Relaxed structures: SiGe

Biaxial strain was applied to SiGe in the (001) plane. Positive strain is tensile. Indices refer to the conventional cell of the ordered crystal (Cm). On the cubic axes of the simpler crystal in which Si and Ge aren't told apart, (001) is of the type {311}. The atoms and the rest of the lattice relaxed, so that the only stress is the imposed one.

SiGe (Cm), relaxed in PBEsol (GPAW):
{"group": "Cm", "cell": {"a": 13.028, "b": 3.932, "c": 6.803, "beta": 100.04}, "sites": [["Ge", "2a", 0.122, 0, 0.3741], ["Ge", "2a", 0.3133, 0, 0.4375], ["Ge", "2a", 0.3751, 0, 0.1188], ["Ge", "2a", 0.3772, 0.5, 0.6318], ["Si", "2a", 0.0627, 0.5, 0.1817], ["Si", "2a", 0.0648, 0, 0.6943], ["Si", "2a", 0.1256, 0.5, 0.8751], ["Si", "2a", 0.3094, 0.5, 0.9368]]}

SiGe (Cm), +1.2% biaxial strain in the (001) plane, relaxed in PBEsol (GPAW):
{"group": "Cm", "cell": {"a": 13.185, "b": 3.979, "c": 6.762, "beta": 100.53}, "sites": [["Ge", "2a", 0.1222, 0, 0.3736], ["Ge", "2a", 0.313, 0, 0.438], ["Ge", "2a", 0.3753, 0, 0.1183], ["Ge", "2a", 0.3774, 0.5, 0.6316], ["Si", "2a", 0.0624, 0.5, 0.1818], ["Si", "2a", 0.0645, 0, 0.6947], ["Si", "2a", 0.1259, 0.5, 0.8748], ["Si", "2a", 0.3092, 0.5, 0.9371]]}

SiGe (Cm), +2.4% biaxial strain in the (001) plane, relaxed in PBEsol (GPAW):
{"group": "Cm", "cell": {"a": 13.341, "b": 4.027, "c": 6.724, "beta": 101.03}, "sites": [["Ge", "2a", 0.1224, 0, 0.3732], ["Ge", "2a", 0.3129, 0, 0.4385], ["Ge", "2a", 0.3754, 0, 0.1178], ["Ge", "2a", 0.3777, 0.5, 0.6315], ["Si", "2a", 0.0621, 0.5, 0.1819], ["Si", "2a", 0.0644, 0, 0.6952], ["Si", "2a", 0.1261, 0.5, 0.8746], ["Si", "2a", 0.309, 0.5, 0.9373]]}

SiGe (Cm), +3.6% biaxial strain in the (001) plane, relaxed in PBEsol (GPAW):
{"group": "Cm", "cell": {"a": 13.498, "b": 4.074, "c": 6.683, "beta": 101.6}, "sites": [["Ge", "2a", 0.1226, 0, 0.3728], ["Ge", "2a", 0.3127, 0, 0.439], ["Ge", "2a", 0.3755, 0, 0.1173], ["Ge", "2a", 0.3779, 0.5, 0.6313], ["Si", "2a", 0.0619, 0.5, 0.182], ["Si", "2a", 0.0643, 0, 0.6956], ["Si", "2a", 0.1263, 0.5, 0.8744], ["Si", "2a", 0.3088, 0.5, 0.9376]]}

SiGe (Cm), +3.6% biaxial strain in the (001) plane, other dimensions held, relaxed in PBEsol (GPAW):
{"group": "Cm", "cell": {"a": 13.497, "b": 4.074, "c": 6.81, "beta": 100.4}, "sites": [["Ge", "2a", 0.1224, 0, 0.373], ["Ge", "2a", 0.3129, 0, 0.4388], ["Ge", "2a", 0.3753, 0, 0.1176], ["Ge", "2a", 0.3776, 0.5, 0.6312], ["Si", "2a", 0.0621, 0.5, 0.182], ["Si", "2a", 0.0644, 0, 0.6953], ["Si", "2a", 0.1262, 0.5, 0.8746], ["Si", "2a", 0.3091, 0.5, 0.9374]]}
